Crystal record: Ru3CoAl6 (P3m1)

The starting structure is that of CoCu3Al6 (P3m1), with Cu replaced by Ru.

VASP relaxed the cell in PBEsol, with PBE PAW potentials (Al, Co, Ru_pv), a 450 eV cutoff, Gaussian smearing of 0.1 eV. A copy was also relaxed with the machine-learned potential SevenNet-l3i5.

Computing times, on virtual CPUs of a shared server
Method | k-points | One run
PBEsol (VASP) | 9×9×3 | 2.9 min on 1 CPU
r2SCAN (VASP) | 9×9×3 | 8 min on 2 CPUs
SevenNet-l3i5 | n/a | under 1 s on 1 CPU
One run is the wall time to compute the 10-atom cell from scratch, at fixed geometry with those k-points, plus any analysis of its bands, orbitals and charges, which differs between methods.

The density of states is a broadened average over interpolated bands, and can be 20% or more from the value at the Fermi level itself. The properties listed below are for a state with no moment on Co. The k-mesh alone can make changes of about 3% in the density of states, so its trend here is hardly resolved.

Method | Formation energy (eV/atom) | Volume per atom (Å³) | Bulk modulus (GPa) | Density of states at E_F (states/eV per atom)
PBEsol | −0.420 | 14.80 | n/a | 0.50
SevenNet-l3i5 | −0.505 | 15.15 | 136 | n/a

It has no band gap in PBEsol.

At 0 K, SevenNet-l3i5 finds no imaginary vibration in a supercell of 40 atoms.

The crystal is trigonal (P3m1). Its primitive cell in extended XYZ format, in Å:
10
Lattice="3.5747 0 -2.0639 -3.5747 0 -2.0639 0 10.0309 0" pbc="T T T"
Al 0 8.17 0
Al 0 3.256 0
Al 1.192 6.782 -2.064
Al 1.192 1.799 -2.064
Al -1.192 9.984 -2.064
Al -1.192 5.15 -2.064
Co 0 5.72 0
Ru 0 0.758 0
Ru 1.192 9.243 -2.064
Ru 1.192 4.309 -2.064